Relaxed structures: UO2F2

In UO2F2, one O atom in 14 was replaced by N or S. All runs used one cell of 35 atoms, in which the atoms and the lattice relaxed.

UO2F2 (R-3m), relaxed in rVV10:
{"group": "R-3m", "cell": {"a": 4.259, "c": 14.872}, "sites": [["F", "6c", 0, 0, 0.3379], ["O", "6c", 0, 0, 0.1196], ["U", "3a", 0, 0, 0]]}

UO2F2 (R-3m), relaxed in LDA+U:
{"group": "R-3m", "cell": {"a": 4.167, "c": 14.886}, "sites": [["F", "6c", 0, 0, 0.3345], ["O", "6c", 0, 0, 0.1171], ["U", "3a", 0, 0, 0]]}

UO2F2 (R-3m), relaxed in HSE06+D3(BJ):
{"group": "R-3m", "cell": {"a": 4.206, "c": 15.085}, "sites": [["F", "6c", 0, 0, 0.3366], ["O", "6c", 0, 0, 0.1144], ["U", "3a", 0, 0, 0]]}

N substituting for O in UO2F2 (R-3m), 1 in 14, spin-polarized, relaxed in rVV10:
{"group": "R3", "cell": {"a": 11.244, "c": 14.946}, "sites": [["F", "3a", 0, 0, 0.6201], ["F", "3a", 0, 0, 0.9268], ["F", "9b", 0.0467, 0.2391, 0.3007], ["F", "9b", 0.0483, 0.2382, 0.614], ["F", "9b", 0.1425, 0.714, 0.9564], ["F", "9b", 0.1429, 0.7142, 0.614], ["N", "3a", 0, 0, 0.1773], ["O", "3a", 0, 0, 0.418], ["O", "9b", 0.0438, 0.2154, 0.0655], ["O", "9b", 0.0514, 0.2568, 0.8291], ["O", "9b", 0.141, 0.724, 0.1676], ["O", "9b", 0.1445, 0.7085, 0.4054], ["U", "3a", 0, 0, 0.2982], ["U", "9b", 0.0478, 0.2375, 0.9474], ["U", "9b", 0.1432, 0.7155, 0.2864]]}

N substituting for O in UO2F2 (R-3m), 1 in 14, spin-polarized, relaxed in LDA+U:
{"group": "R3", "cell": {"a": 11.015, "c": 14.903}, "sites": [["F", "3a", 0, 0, 0.0603], ["F", "3a", 0, 0, 0.3817], ["F", "9b", 0.0475, 0.8094, 0.0515], ["F", "9b", 0.0475, 0.8096, 0.7112], ["F", "9b", 0.1425, 0.4285, 0.3737], ["F", "9b", 0.1429, 0.4284, 0.0492], ["N", "3a", 0, 0, 0.8256], ["O", "3a", 0, 0, 0.5884], ["O", "9b", 0.0441, 0.8101, 0.2637], ["O", "9b", 0.0527, 0.8089, 0.4976], ["O", "9b", 0.1344, 0.4182, 0.8339], ["O", "9b", 0.1524, 0.4402, 0.6004], ["U", "3a", 0, 0, 0.707], ["U", "9b", 0.0481, 0.8096, 0.3807], ["U", "9b", 0.1431, 0.4287, 0.7171]]}

N substituting for O in UO2F2 (R-3m), 1 in 14, spin-polarized, relaxed in r2SCAN+D3(BJ):
{"group": "R3", "cell": {"a": 11.128, "c": 15.404}, "sites": [["F", "3a", 0, 0, 0.0686], ["F", "3a", 0, 0, 0.3831], ["F", "9b", 0.0474, 0.8093, 0.0543], ["F", "9b", 0.0474, 0.8093, 0.7089], ["F", "9b", 0.1418, 0.4281, 0.3694], ["F", "9b", 0.1432, 0.4283, 0.0496], ["N", "3a", 0, 0, 0.8186], ["O", "3a", 0, 0, 0.5889], ["O", "9b", 0.0417, 0.8107, 0.2669], ["O", "9b", 0.0567, 0.8087, 0.4936], ["O", "9b", 0.1287, 0.4111, 0.8315], ["O", "9b", 0.159, 0.4486, 0.6061], ["U", "3a", 0, 0, 0.7031], ["U", "9b", 0.0486, 0.8098, 0.3803], ["U", "9b", 0.1433, 0.429, 0.7187]]}

S substituting for O in UO2F2 (R-3m), 1 in 14, relaxed in rVV10:
{"group": "R3", "cell": {"a": 11.245, "c": 15.733}, "sites": [["F", "3a", 0, 0, 0.4665], ["F", "3a", 0, 0, 0.8077], ["F", "9b", 0.0468, 0.2382, 0.4637], ["F", "9b", 0.0487, 0.2377, 0.1495], ["F", "9b", 0.1428, 0.7147, 0.4817], ["F", "9b", 0.1436, 0.7145, 0.819], ["O", "3a", 0, 0, 0.2711], ["O", "9b", 0.0415, 0.2463, 0.9222], ["O", "9b", 0.0562, 0.2403, 0.6965], ["O", "9b", 0.1271, 0.7149, 0.0273], ["O", "9b", 0.1559, 0.7133, 0.2526], ["S", "3a", 0, 0, 0.0119], ["U", "3a", 0, 0, 0.1571], ["U", "9b", 0.0482, 0.24, 0.8094], ["U", "9b", 0.1422, 0.7138, 0.1399]]}

S substituting for O in UO2F2 (R-3m), 1 in 14, relaxed in LDA+U:
{"group": "R3", "cell": {"a": 11.004, "c": 15.812}, "sites": [["F", "3a", 0, 0, 0.4662], ["F", "3a", 0, 0, 0.8114], ["F", "9b", 0.047, 0.2381, 0.468], ["F", "9b", 0.0482, 0.2377, 0.149], ["F", "9b", 0.1428, 0.7143, 0.4773], ["F", "9b", 0.1433, 0.7143, 0.819], ["O", "3a", 0, 0, 0.2667], ["O", "9b", 0.0419, 0.2419, 0.9191], ["O", "9b", 0.0542, 0.2401, 0.6989], ["O", "9b", 0.132, 0.7173, 0.0306], ["O", "9b", 0.1524, 0.711, 0.2505], ["S", "3a", 0, 0, 0.0142], ["U", "3a", 0, 0, 0.1556], ["U", "9b", 0.048, 0.2396, 0.809], ["U", "9b", 0.1424, 0.7141, 0.1406]]}

S substituting for O in UO2F2 (R-3m), 1 in 14, relaxed in r2SCAN+D3(BJ):
{"group": "R3", "cell": {"a": 11.119, "c": 16.334}, "sites": [["F", "3a", 0, 0, 0.109], ["F", "3a", 0, 0, 0.7572], ["F", "9b", 0.0476, 0.8103, 0.4185], ["F", "9b", 0.048, 0.8092, 0.7567], ["F", "9b", 0.1419, 0.4283, 0.7734], ["F", "9b", 0.1443, 0.4292, 0.0904], ["O", "3a", 0, 0, 0.3093], ["O", "9b", 0.0459, 0.8242, 0.9925], ["O", "9b", 0.0485, 0.7932, 0.2054], ["O", "9b", 0.1267, 0.4196, 0.3206], ["O", "9b", 0.1522, 0.4298, 0.5339], ["S", "3a", 0, 0, 0.5553], ["U", "3a", 0, 0, 0.417], ["U", "9b", 0.0472, 0.8091, 0.0989], ["U", "9b", 0.1417, 0.4271, 0.4271]]}

S substituting for O in UO2F2 (R-3m), 1 in 14, relaxed in HSE06+D3(BJ):
{"group": "R3", "cell": {"a": 11.106, "c": 15.93}, "sites": [["F", "3a", 0, 0, 0.6097], ["F", "3a", 0, 0, 0.9523], ["F", "9b", 0.0468, 0.2382, 0.6084], ["F", "9b", 0.0486, 0.2377, 0.2929], ["F", "9b", 0.1426, 0.7144, 0.622], ["F", "9b", 0.1437, 0.7145, 0.9618], ["O", "3a", 0, 0, 0.4079], ["O", "9b", 0.0411, 0.2433, 0.0601], ["O", "9b", 0.0551, 0.2403, 0.8436], ["O", "9b", 0.13, 0.7166, 0.1752], ["O", "9b", 0.1538, 0.7115, 0.3913], ["S", "3a", 0, 0, 0.1594], ["U", "3a", 0, 0, 0.2989], ["U", "9b", 0.048, 0.2399, 0.9519], ["U", "9b", 0.1423, 0.714, 0.2833]]}
